Relaxed structures: YbCr4Al8

The amount of Co in YbCr4Al8 was varied, by putting it in place of one Cr atom in cells of 26 and 13 atoms. In each cell the atoms and the lattice relaxed.

YbCr4Al8 (I4/mmm), relaxed in PBEsol:
{"group": "I4/mmm", "cell": {"a": 8.806, "c": 5.028}, "sites": [["Al", "8i", 0, 0.3318, 0], ["Al", "8j", 0, 0.2237, 0.5], ["Cr", "8f", 0.25, 0.25, 0.25], ["Yb", "2a", 0, 0, 0]]}

Co substituting for Cr in YbCr4Al8 (I4/mmm), 12.5% Co, spin-polarized, relaxed in PBEsol (doubtful):
26
Lattice="4.3732 -4.3871 -2.5109 -4.4076 -4.41 2.4909 -4.4332 -4.4329 -7.5576" pbc="T T T"
Al -4.44 -10.307 -7.566
Al -4.413 -7.407 -7.552
Al -0.022 -6.86 -7.566
Al -2.001 -8.845 -7.542
Yb -4.433 -4.457 -7.546
Cr -6.634 -11.03 -6.314
Cr -2.24 -6.621 -6.301
Al -5.882 -8.82 -5.059
Al -3.006 -8.831 -5.052
Yb -0.047 -8.784 -5.056
Al -2.479 -4.396 -5.06
Al -4.459 -6.382 -5.036
Al -0.067 -5.834 -5.05
Co -6.631 -6.632 -3.8
Cr -2.254 -6.622 -3.797
Cr -2.224 -2.228 -3.712
Al -2.001 -8.798 -2.533
Al -4.448 -7.345 -2.545
Al -0.047 -6.853 -2.539
Al -1.483 -4.438 -2.537
Al 1.436 -4.371 -2.507
Cr -2.227 -6.609 -1.277
Cr 2.177 -6.58 -1.332
Cr -2.21 -2.211 -1.267
Al -4.408 -6.366 -0.014
Al -2.454 -4.421 -0.02

Co substituting for Cr in YbCr4Al8 (I4/mmm), 25% Co, spin-polarized, relaxed in PBEsol:
{"group": "C2/m", "cell": {"a": 5.051, "b": 12.319, "c": 6.673, "beta": 111.45}, "sites": [["Al", "8j", 0.1071, 0.3899, 0.2241], ["Al", "8j", 0.1662, 0.1681, 0.3359], ["Co", "2d", 0, 0.5, 0.5], ["Cr", "2c", 0, 0, 0.5], ["Cr", "4e", 0.25, 0.25, 0], ["Yb", "2a", 0, 0, 0]]}
